Relaxed structures: Ge4S2SeTe

One point defect at a time was put into Ge4S2SeTe: S vacancy (site 1 of 2); Ge vacancy (site 1 of 4); Se vacancy. The perfect cell has 32 atoms. Its lattice was held, and the atoms relaxed.

Ge4S2SeTe (Pm), relaxed in rVV10:
{"group": "Pm", "cell": {"a": 4.59, "b": 3.921, "c": 11.161, "beta": 90.26}, "sites": [["Ge", "1a", 0.6311, 0, 0.3889], ["Ge", "1a", 0.8703, 0, 0.863], ["Ge", "1b", 0.0782, 0.5, 0.1296], ["Ge", "1b", 0.3701, 0.5, 0.6271], ["S", "1a", 0.0223, 0, 0.6513], ["S", "1b", 0.5215, 0.5, 0.8387], ["Se", "1b", 0.006, 0.5, 0.3617], ["Te", "1a", 0.5005, 0, 0.1396]]}

A neutral S vacancy (site 1 of 2) in Ge4S2SeTe (Pm), 32-atom cell, relaxed in rVV10:
31
Lattice="-4.59 7.841 0.0106 -4.59 -7.841 0.0106 4.565 0 11.1506" pbc="T T T"
Ge -4.252 1.96 1.446
Ge -4.266 -5.881 1.484
Te -2.312 -3.923 1.528
Ge -4.247 -1.956 1.458
Te -6.902 0.002 1.538
Te -2.303 0.01 1.544
Te -2.303 3.911 1.544
Ge -4.247 5.877 1.458
Se -4.575 -1.952 4.05
Se 0.015 -1.968 4.039
Se -4.606 1.96 4.037
Se 0.054 1.96 4.072
Ge -1.741 -3.927 4.327
Ge -6.331 0.007 4.337
Ge -1.683 0.012 4.337
Ge -1.683 3.909 4.337
Ge -2.888 -1.973 7.031
Ge 1.702 -1.948 7.02
Ge -2.928 1.96 6.982
Ge -2.654 -5.881 7.26
S 0.077 -3.931 7.326
S -4.513 0.01 7.337
S 0.222 0.061 7.284
S 0.222 3.86 7.284
S -2.139 1.96 9.312
S -2.186 -1.999 9.373
S 2.404 -1.922 9.363
Ge -0.942 -4.157 9.522
Ge 3.648 0.236 9.511
Ge -0.552 0.008 9.614
Ge -0.552 3.913 9.614

A neutral Ge vacancy (site 1 of 4) in Ge4S2SeTe (Pm), 32-atom cell, spin-polarized, relaxed in rVV10:
31
Lattice="-4.59 7.841 0.0106 -4.59 -7.841 0.0106 4.565 0 11.1506" pbc="T T T"
Te -2.332 -4.026 1.492
Ge -4.308 -1.941 1.547
Te -6.922 0.106 1.503
Ge -4.308 5.861 1.547
Te -2.35 0.018 1.565
Ge -4.285 1.96 1.644
Te -2.35 3.902 1.565
Se 0.051 1.96 3.828
Se -4.579 -1.97 4.102
Se 0.011 -1.951 4.091
Se -4.652 1.96 4.162
Ge -1.812 -3.905 4.257
Ge -6.402 -0.015 4.268
Ge -1.626 0.091 4.359
Ge -1.626 3.829 4.359
Ge -2.867 -1.947 7.021
Ge -2.884 1.96 7.003
Ge 1.703 1.96 6.964
Ge -2.867 5.868 7.021
S 0.113 -0.009 7.245
S 0.113 3.929 7.245
S 0.111 -3.919 7.274
S -4.479 -0.002 7.284
S -2.17 1.96 9.346
S 2.394 1.96 9.335
S -2.188 -1.957 9.379
S 2.402 -1.964 9.369
Ge -0.581 -3.931 9.635
Ge -5.171 0.011 9.646
Ge -0.572 0 9.605
Ge -0.572 3.92 9.605

A neutral Se vacancy in Ge4S2SeTe (Pm), 32-atom cell, relaxed in rVV10:
31
Lattice="-4.59 7.841 0.0106 -4.59 -7.841 0.0106 4.565 0 11.1506" pbc="T T T"
Ge -4.193 -5.881 1.413
Ge -4.281 -1.972 1.505
Ge -4.281 5.892 1.505
Te -2.23 -3.92 1.568
Te -6.82 0 1.579
Te -2.455 0.072 1.595
Te -2.455 3.848 1.595
Ge -4.516 1.96 2.14
Se 0.005 1.96 3.97
Se 0.019 -2.014 4.054
Se -4.572 -1.906 4.065
Ge -1.468 -4.15 4.284
Ge -1.738 -0.003 4.314
Ge -6.058 0.229 4.295
Ge -1.738 3.924 4.314
Ge -2.893 -1.966 6.969
Ge 1.697 -1.954 6.958
Ge -2.893 1.96 6.988
Ge 1.682 1.96 6.956
S 0.094 -3.941 7.228
S -4.496 0.021 7.239
S 0.085 -0.012 7.214
S 0.085 3.932 7.214
S -2.212 -1.965 9.34
S 2.378 -1.955 9.33
S -2.168 1.96 9.33
S 2.344 1.96 9.329
Ge -0.637 -3.931 9.597
Ge -5.227 0.011 9.608
Ge -0.57 -0.008 9.588
Ge -0.57 3.929 9.588
